TlAu2CrF6 (Fm-3m)

The starting structure is that of Tl3CrF6 (Fm-3m), with the Tl on one of its sites replaced by Au.

Method
VASP relaxed the atoms and the lattice in PBE+U, with PBE PAW potentials (F, Cr_pv, Au, Tl_d), a 520 eV cutoff, Gaussian smearing of 0.05 eV, U = 3.7 eV on Cr d and 4×4×4 k-points along the computed cell's own vectors. r2SCAN was run once at that geometry, with no U, from the same starting spins. Its potential for Cr has the 3p shell in the core. The spins are collinear and spin–orbit coupling is left out, so no moment has an orbital part. An atom's moment is the part within a sphere round it, so the atoms' moments needn't add up to the cell's. In a test, such moments on V to Ni lay typically 0.2 to 0.4 μB from measured ordered moments. In a test, a search of spin orders like the one below ended with antiparallel spins for three in four known antiferromagnets, and with parallel ones for seven in eight ferromagnets.

Computing times, on virtual CPUs of a shared server
Method | k-points | Work | Runs | Total CPU time
PBE+U (VASP) | 4×4×4 | 1 cell of 20 atoms, relaxed | 7 | 13 h
r2SCAN (VASP) | 4×4×4 | 1 cell of 20 atoms, fixed geometry | 1 | 2.8 h
A total includes any relaxation, mostly from another method's geometry, and further runs for band edges, spin states, other properties or references, whose cells and meshes can differ.

A machine-learned potential finds that the relaxed structure, once disturbed, distorts and gains about 258 meV per atom or more. The PBE+U formation energy is against the pure elements, each relaxed by the same method but with no U on Cr. It includes the fitted corrections of Wang et al. (2021) that the Materials Project uses: −0.462 eV for each F and −1.999 eV for each Cr. In a test on known compounds, such values lay typically 0.05 eV per atom from measured enthalpies, and over 0.18 in one case of ten. It doesn't show whether the crystal is stable against other compounds.

Structure
The crystal is cubic (Fm-3m). Its 20-atom cell in extended XYZ format, in Å:
20
Lattice="-4.407 0 -4.407 4.407 -4.407 0 -4.407 -8.814 4.407" pbc="T T T"
F -6.878 -8.814 0
F -1.936 -8.814 0
F -4.407 -11.285 0
F -4.407 -6.343 0
F 0 -8.814 1.936
F -4.407 -8.814 2.471
F -2.471 -4.407 0
F 2.471 -4.407 0
F 0 -6.878 0
F 0 -1.936 0
F 0 -4.407 -2.471
F -4.407 -4.407 -1.936
Cr 0 0 0
Cr -4.407 -4.407 0
Au -2.204 -11.018 2.204
Au -2.204 -6.611 2.204
Au -2.204 -6.611 -2.204
Au -2.204 -2.204 -2.204
Tl -4.407 -8.814 0
Tl 0 -4.407 0

Spin moments in μB, in the same order of atoms:
PBE+U: −0.01 0.01 −0.01 0.01 0.01 −0.01 0.01 −0.01 0.01 −0.01 −0.01 0.01 2.92 −2.92 0.01 −0.01 −0.01 0.01 0.00 0.00
r2SCAN: 0.00 0.00 0.00 0.00 0.00 0.00 0.00 0.00 0.00 0.00 0.00 0.00 2.85 −2.85 0.01 −0.01 −0.01 0.01 0.00 0.00

Results
Net spin moment of the 20-atom cell: PBE+U gives 0.00 μB, r2SCAN gives 0.00 μB
Formation energy: PBE+U gives −1.634 eV/atom
Volume: PBE+U gives 17.12 Å³ per atom

In PBE+U the state given has antiparallel spins that cancel, and a gap at the computed k-points. Its spins started with sizes of 4 μB on Cr. The cell was doubled to hold this order. The crystal was first relaxed from a start with parallel spins, and two other patterns of signs were then tried at that geometry. The lower lay 3 meV per atom of Cr below the first state, so it was relaxed in its turn and is the one given. The first had parallel spins, with a net moment of 6.00 μB for this cell. So small a difference leaves the true order open. The relaxation kept the symmetry of the atoms and their starting spins. Any distortions of under 0.02 Å were then averaged out.